Crystal record: Tm4Fe3Al16 (P4/mmm)

The starting structure is that of Tb4Co3Ga16 (P4/mmm), with Tb replaced by Tm, Co replaced by Fe, and Ga replaced by Al.

Method
VASP relaxed the atoms and the lattice in PBE, with PBE PAW potentials (Al, Fe_pv, Tm_3), a 520 eV cutoff, Gaussian smearing of 0.1 eV and 5×5×3 k-points along the computed cell's own vectors. The spins are collinear and spin–orbit coupling is left out, so no moment has an orbital part. An atom's moment is the part within a sphere round it, so the atoms' moments needn't add up to the cell's. In a test, such moments on V to Ni lay typically 0.2 to 0.4 μB from measured ordered moments.

Computing times, on virtual CPUs of a shared server
Method | k-points | Work | Runs | Total CPU time
PBE (VASP) | 5×5×3 | 1 cell of 23 atoms, relaxed | 2 | 58 min
A total includes any relaxation, mostly from another method's geometry, and further runs for band edges, spin states, other properties or references, whose cells and meshes can differ.

The 4f electrons of Tm are frozen in the core, as in Tm³⁺, so no computed moment includes theirs. By Hund's rules the free ion has 7 μB, from spin and orbit together, and a crystal's field can lower that. The PBE formation energy is against the pure elements, each relaxed by the same method, and has no fitted corrections. In a test on known compounds, such values lay typically 0.05 eV per atom from measured enthalpies, and over 0.18 in one case of ten. It doesn't show whether the crystal is stable against other compounds.

Results
Property | Method and value
Net spin moment of the 23-atom cell, without the 4f electrons of Tm | PBE gives 0.96 μB
Formation energy | PBE gives −0.395 eV/atom
Volume | PBE gives 17.44 Å³ per atom

In PBE the state given has parallel spins, and no gap or one of under 0.1 eV. Its spins started with sizes of 3 μB on Fe. The crystal was relaxed from a start with parallel spins. No other order was tried, so the true one is left open. The relaxation kept the symmetry of the atoms and their starting spins. Any distortions of under 0.02 Å were then averaged out.

Structure
The crystal is tetragonal, P4/mmm (No. 123), with a = 6.000 Å, c = 11.142 Å. These and the sites are of the conventional cell, and the computed one has 23 atoms.

Element | Site | Position | Spin moment in PBE, without the 4f electrons of Tm (μB)
Al | 8r | 0.2496, 0.2496, 0.3845 | 0.00
Al | 4j | 0.2757, 0.2757, 0 | 0.00
Al | 2h | 1/2, 1/2, 0.1955 | 0.00
Al | 2g | 0, 0, 0.2118 | 0.00
Fe | 2e | 0, 1/2, 1/2 | 0.11
Fe | 1a | 0, 0, 0 | 0.67
Tm | 4i | 0, 1/2, 0.1912 | 0.01